Relaxed structures: CoAg

The outermost plane of Ag on both faces of a (11-20) film of CoAg was replaced by Ru, Rh or Pd. The film has 12 atoms in its cell. They relaxed, at the in-plane lattice that an earlier step gave it.

A (11-20) film of CoAg, about 8 Å thick ({110} on the underlying cubic axes), spin-polarized, relaxed in PBE:
12
Lattice="4.8299 0.0013 0 -1.5286 4.4491 0 0 0 19.7882" pbc="T T F"
Ag 2.415 0.001 6.332
Co -0.764 2.225 7.039
Ag 1.651 2.225 7.737
Co 0 0 7.957
Ag 2.415 0.001 9.173
Co -0.764 2.225 9.331
Co 0 0 10.457
Ag 1.651 2.225 10.615
Co -0.764 2.225 11.831
Ag 2.415 0.001 12.052
Co 0 0 12.749
Ag 1.651 2.225 13.456

A (11-20) film of CoAg, about 8 Å thick ({110} on the underlying cubic axes), with Ru for the outermost Ag, spin-polarized, relaxed in PBE:
12
Lattice="4.8299 0.0013 0 -1.5286 4.4491 0 0 0 20.1244" pbc="T T F"
Ru 2.415 0.001 6.701
Co -0.764 2.225 7.108
Co 0 0 7.927
Ag 1.651 2.225 7.918
Ag 2.415 0.001 9.381
Co -0.764 2.225 9.452
Co 0 0 10.672
Ag 1.651 2.225 10.743
Ag 2.415 0.001 12.206
Co -0.764 2.225 12.197
Co 0 0 13.017
Ru 1.651 2.225 13.423

A (11-20) film of CoAg, about 8 Å thick ({110} on the underlying cubic axes), with Rh for the outermost Ag, spin-polarized, relaxed in PBE:
12
Lattice="4.8299 0.0013 0 -1.5286 4.4491 0 0 0 20.1244" pbc="T T F"
Rh 2.415 0.001 6.715
Co -0.764 2.225 7.122
Ag 1.651 2.225 7.919
Co 0 0 7.977
Ag 2.415 0.001 9.379
Co -0.764 2.225 9.455
Co 0 0 10.67
Ag 1.651 2.225 10.745
Co -0.764 2.225 12.148
Ag 2.415 0.001 12.206
Co 0 0 13.002
Rh 1.651 2.225 13.409

A (11-20) film of CoAg, about 8 Å thick ({110} on the underlying cubic axes), with Pd for the outermost Ag, spin-polarized, relaxed in PBE:
12
Lattice="4.8299 0.0013 0 -1.5286 4.4491 0 0 0 20.1244" pbc="T T F"
Pd 2.415 0.001 6.646
Co -0.764 2.225 7.179
Ag 1.651 2.225 7.922
Co 0 0 8.091
Ag 2.415 0.001 9.358
Co -0.764 2.225 9.491
Co 0 0 10.634
Ag 1.651 2.225 10.767
Co -0.764 2.225 12.033
Ag 2.415 0.001 12.202
Co 0 0 12.945
Pd 1.651 2.225 13.479
